Tetragonal GdTi4Cu8 from first principles

The starting structure is that of TbV4Fe8 (I4/mmm), with Tb replaced by Gd, V replaced by Ti, and Fe replaced by Cu.

Method
VASP relaxed the atoms and the lattice in PBE+U, with PBE PAW potentials (Ti_pv, Cu, Gd), a 520 eV cutoff, Gaussian smearing of 0.1 eV, U = 6 eV on Gd f and 6×6×2 k-points along the computed cell's own vectors. The spins are collinear and spin–orbit coupling is left out, so no moment has an orbital part. An atom's moment is the part within a sphere round it, so the atoms' moments needn't add up to the cell's. In a test, a search of spin orders like the one below ended with antiparallel spins for three in four known antiferromagnets, and with parallel ones for seven in eight ferromagnets.

Computing times, on virtual CPUs of a shared Intel Xeon server
Method | k-points | Work | Runs | Total CPU time
PBE+U (VASP) | 6×6×2 | 1 cell of 26 atoms, relaxed | 10 | 28 h
A total includes any relaxation, mostly from another method's geometry, and further runs for band edges, spin states, other properties or references, whose cells and meshes can differ.

The PBE+U formation energy is against the pure elements, each relaxed by the same method, and has no fitted corrections. In a test on known compounds, such values lay typically 0.05 eV per atom from measured enthalpies, and over 0.18 in one case of ten. It doesn't show whether the crystal is stable against other compounds.

Results
Property | Method and value
Net spin moment of the 26-atom cell | PBE+U gives 0.00 μB
Formation energy | PBE+U gives −0.058 eV/atom
Volume | PBE+U gives 14.99 Å³ per atom

In PBE+U the state given has antiparallel spins that cancel, and no gap or one of under 0.1 eV. Its spins started with sizes of 7 μB on Gd. The cell was doubled to hold this order. The crystal was first relaxed from a start with parallel spins, and two other patterns of signs were then tried at that geometry. The lower lay 18 meV per atom of Gd below the first state, so it was relaxed in its turn and is the one given. The first had parallel spins, with a net moment of 14.52 μB for this cell. An order that wasn't tried may lie lower. The relaxation kept the symmetry of the atoms and their starting spins. Any distortions of under 0.02 Å were then averaged out.

Structure
The crystal is tetragonal (I4/mmm). Its 26-atom cell in extended XYZ format, in Å:
26
Lattice="0 0 -5.0486 4.3933 -4.3933 -2.5243 -8.7867 -8.7867 0" pbc="T T T"
Ti -4.393 -9.999 -2.524
Ti -4.393 -7.575 -2.524
Ti -3.181 -8.787 -5.049
Ti -5.605 -8.787 -5.049
Ti 0 -5.605 -5.049
Ti 0 -3.181 -5.049
Ti 1.212 -4.393 -2.524
Ti -1.212 -4.393 -2.524
Cu -6.59 -6.59 -1.262
Cu -6.59 -6.59 -3.786
Cu 2.197 -2.197 -3.786
Cu 2.197 -2.197 -1.262
Cu -4.393 -6.305 -5.049
Cu -4.393 -11.269 -5.049
Cu -6.875 -8.787 -2.524
Cu -1.911 -8.787 -2.524
Cu -2.197 -2.197 -3.786
Cu -2.197 -2.197 -1.262
Cu -2.197 -6.59 -1.262
Cu -2.197 -6.59 -3.786
Cu 0 -1.911 -2.524
Cu 0 -6.875 -2.524
Cu -2.482 -4.393 -5.049
Cu 2.482 -4.393 -5.049
Gd 0 0 0
Gd -4.393 -4.393 -2.524

Spin moments in μB, in the same order of atoms:
PBE+U: 0.17 −0.17 −0.17 0.17 −0.17 0.17 0.17 −0.17 0.00 0.00 0.02 0.02 −0.01 0.01 0.01 −0.01 0.00 0.00 −0.02 −0.02 0.01 −0.01 −0.01 0.01 7.00 −7.00